Crystal record: Ti6AlTlN2 (Fm-3m)

Ti6AlTlN2 was derived from Ti3TlN (Pm-3m) by replacing 50% of the Tl by Al in an ordered pattern.

Method
VASP relaxed the cell in PBE, with PBE PAW potentials (N, Al, Ti_sv, Tl_d), a 520 eV cutoff, Gaussian smearing of 0.1 eV. A copy was also relaxed with the machine-learned potential PET-OMat-S.

Computing times, on virtual CPUs of a shared server
Method | k-points | One run
PBE (VASP) | 7×7×7 | 2.1 min on 1 CPU
LAK (VASP) | 7×7×7 | 2.8 min on 4 CPUs
PET-OMat-S | n/a | under 1 s on 1 CPU
One run is the wall time to compute the 10-atom cell from scratch, at fixed geometry with those k-points, plus any analysis of its bands, orbitals and charges, which differs between methods.

The density of states is a broadened average over interpolated bands, and can be 20% or more from the value at the Fermi level itself. The orbitals' densities at the program's own Fermi level add up to more than the PBE density of states. Two such values in three are over 10% too low, and some by half.

Structure
The crystal is cubic, Fm-3m (No. 225), with a = 8.345 Å. Its sites are N 8c (1/4, 1/4, 1/4); Ti 24d (0, 1/4, 1/4); Al 4a (0, 0, 0); Tl 4b (0, 0, 1/2).

Properties
Property | Method and value
Formation energy (eV/atom) | PBE gives −0.845, PET-OMat-S gives −0.877
Volume per atom (Å³) | PBE gives 14.53, PET-OMat-S gives 14.55
Bulk modulus (GPa) | PET-OMat-S gives 148
Density of states within 0.4 eV of E_F (states/eV per atom) | PBE gives 1.04
Shear modulus (GPa) | PET-OMat-S gives 43

It has no band gap in PBE, and the states at the Fermi level are mainly Ti d. Local-orbital PBE in the program SIESTA disagrees on the shear modulus, giving 20 GPa.

Stability
At 0 K, PBE finds no imaginary vibration at the zone centre, though PET-OMat-S finds it unstable, with imaginary vibration in a supercell of 80 atoms (down to 57i cm⁻¹). Its PBE energy of mixing from Ti3TlN and Ti3AlN in the Pm-3m structure is +12 meV/atom.